Relaxed structures: Ba2YCu4O8

In Ba2YCu4O8, every Cu atom was replaced by Co, Ni or Zn. Each began in the structure of Ba2YCu4O8, and the atoms and the lattice relaxed within its symmetry.

Ba2YCu4O8 (Cmmm), relaxed in PBE:
{"group": "Cmmm", "cell": {"a": 3.89, "b": 27.502, "c": 3.881}, "sites": [["Ba", "4j", 0, 0.3647, 0.5], ["Cu", "4i", 0, 0.061, 0], ["Cu", "4i", 0, 0.2126, 0], ["O", "4i", 0, 0.1456, 0], ["O", "4i", 0, 0.2814, 0], ["O", "4i", 0, 0.448, 0], ["O", "4j", 0, 0.052, 0.5], ["Y", "2c", 0, 0.5, 0.5]]}

Ba2YZn4O8 (Cmmm), held on the lattice of Ba2YCu4O8, relaxed in PBE:
{"group": "Cmmm", "cell": {"a": 3.89, "b": 27.502, "c": 3.881}, "sites": [["Ba", "4j", 0, 0.3664, 0.5], ["O", "4i", 0, 0.1411, 0], ["O", "4i", 0, 0.2839, 0], ["O", "4i", 0, 0.4488, 0], ["O", "4j", 0, 0.0515, 0.5], ["Y", "2c", 0, 0.5, 0.5], ["Zn", "4i", 0, 0.0664, 0], ["Zn", "4i", 0, 0.2118, 0]]}
